Relaxed structures: WSn2

In WSn2, every Sn atom was replaced by C or Pb. Each began in the structure of WSn2, and the atoms and the lattice relaxed within its symmetry.

WC2 (P6222), unstable to distortion according to a learned potential, relaxed in PBE (VASP):
{"group": "P6_222", "cell": {"a": 4.114, "c": 5.499}, "sites": [["C", "6j", 0.1566, 0.3133, 0.5], ["W", "3d", 0, 0.5, "1/6"]]}

WPb2 (P6222), held on the lattice of WSn2, relaxed in PBE (VASP):
{"group": "P6_222", "cell": {"a": 5.247, "c": 7.521}, "sites": [["Pb", "6j", 0.17, 0.34, 0.5], ["W", "3d", 0, 0.5, "1/6"]]}
